Relaxed structures: CeTeCl

Films of CeTeCl with (100) faces were cut to different thicknesses. Each has the bulk's composition, and bare surfaces. The in-plane lattice was held at the bulk's, and all atoms relaxed.

The (100) surface of CeTeCl (P4/nmm), 4.4 Å film, spin-polarized, relaxed in PBEsol:
6
Lattice="4.4062 0 0 0 8.1361 0 0 0 15.2029" pbc="T T F"
Te 0 3.447 5.915
Cl 2.203 7.487 6.397
Ce 2.203 2.107 7.594
Ce 0 6.029 7.608
Cl 0 0.649 8.806
Te 2.203 4.689 9.288

The (100) surface of CeTeCl (P4/nmm), 6.6 Å film, spin-polarized, relaxed in PBEsol:
9
Lattice="4.4062 0 0 0 8.1361 0 0 0 17.4058" pbc="T T F"
Cl 2.203 7.086 5.165
Te 0 3.225 6.519
Ce 0 6.259 6.606
Cl 0 0.336 8.703
Ce 2.203 2.55 8.703
Te 2.203 5.654 8.703
Ce 0 6.259 10.8
Te 0 3.225 10.886
Cl 2.203 7.086 12.241
